Relaxed structures: AlBAs2

Biaxial strain was applied to AlBAs2 in the (001) plane. Positive strain is tensile. The atoms and the rest of the lattice relaxed, so that the only stress is the imposed one.

AlBAs2 (P-4m2), relaxed in PBEsol (Quantum ESPRESSO):
{"group": "P-4m2", "cell": {"a": 3.642, "c": 5.415}, "sites": [["Al", "1c", 0.5, 0.5, 0.5], ["As", "2g", 0, 0.5, 0.2107], ["B", "1a", 0, 0, 0]]}

AlBAs2 (P-4m2), -1% biaxial strain in the (001) plane, relaxed in PBEsol (Quantum ESPRESSO):
{"group": "P-4m2", "cell": {"a": 3.605, "c": 5.451}, "sites": [["Al", "1c", 0.5, 0.5, 0.5], ["As", "2g", 0, 0.5, 0.2103], ["B", "1a", 0, 0, 0]]}

AlBAs2 (P-4m2), -1% biaxial strain in the (001) plane, relaxed in PBE+D3(BJ) (CP2K):
{"group": "P-4m2", "cell": {"a": 3.618, "c": 5.447}, "sites": [["Al", "1c", 0.5, 0.5, 0.5], ["As", "2g", 0, 0.5, 0.2115], ["B", "1a", 0, 0, 0]]}

AlBAs2 (P-4m2), +1% biaxial strain in the (001) plane, relaxed in PBEsol (Quantum ESPRESSO):
{"group": "P-4m2", "cell": {"a": 3.678, "c": 5.379}, "sites": [["Al", "1c", 0.5, 0.5, 0.5], ["As", "2g", 0, 0.5, 0.2112], ["B", "1a", 0, 0, 0]]}

AlBAs2 (P-4m2), +1% biaxial strain in the (001) plane, relaxed in PBE+D3(BJ) (CP2K):
{"group": "P-4m2", "cell": {"a": 3.691, "c": 5.38}, "sites": [["Al", "1c", 0.5, 0.5, 0.5], ["As", "2g", 0, 0.5, 0.2126], ["B", "1a", 0, 0, 0]]}

AlBAs2 (P-4m2), +2% biaxial strain in the (001) plane, relaxed in PBEsol (Quantum ESPRESSO):
{"group": "P-4m2", "cell": {"a": 3.715, "c": 5.342}, "sites": [["Al", "1c", 0.5, 0.5, 0.5], ["As", "2g", 0, 0.5, 0.2116], ["B", "1a", 0, 0, 0]]}

AlBAs2 (P-4m2), +2% biaxial strain in the (001) plane, relaxed in r2SCAN (GPAW):
{"group": "P-4m2", "cell": {"a": 3.734, "c": 5.351}, "sites": [["Al", "1c", 0.5, 0.5, 0.5], ["As", "2g", 0, 0.5, 0.2138], ["B", "1a", 0, 0, 0]]}

AlBAs2 (P-4m2), +2% biaxial strain in the (001) plane, relaxed in PBE+D3(BJ) (CP2K):
{"group": "P-4m2", "cell": {"a": 3.727, "c": 5.346}, "sites": [["Al", "1c", 0.5, 0.5, 0.5], ["As", "2g", 0, 0.5, 0.2132], ["B", "1a", 0, 0, 0]]}

AlBAs2 (P-4m2), +2% biaxial strain in the (001) plane, other dimensions held, relaxed in PBEsol (Quantum ESPRESSO):
{"group": "P-4m2", "cell": {"a": 3.715, "c": 5.415}, "sites": [["Al", "1c", 0.5, 0.5, 0.5], ["As", "2g", 0, 0.5, 0.2116], ["B", "1a", 0, 0, 0]]}

AlBAs2 (P-4m2), +2% biaxial strain in the (001) plane, other dimensions held, relaxed in r2SCAN (GPAW):
{"group": "P-4m2", "cell": {"a": 3.734, "c": 5.42}, "sites": [["Al", "1c", 0.5, 0.5, 0.5], ["As", "2g", 0, 0.5, 0.2138], ["B", "1a", 0, 0, 0]]}

AlBAs2 (P-4m2), +2% biaxial strain in the (001) plane, other dimensions held, relaxed in PBE+D3(BJ) (CP2K):
{"group": "P-4m2", "cell": {"a": 3.727, "c": 5.414}, "sites": [["Al", "1c", 0.5, 0.5, 0.5], ["As", "2g", 0, 0.5, 0.2132], ["B", "1a", 0, 0, 0]]}
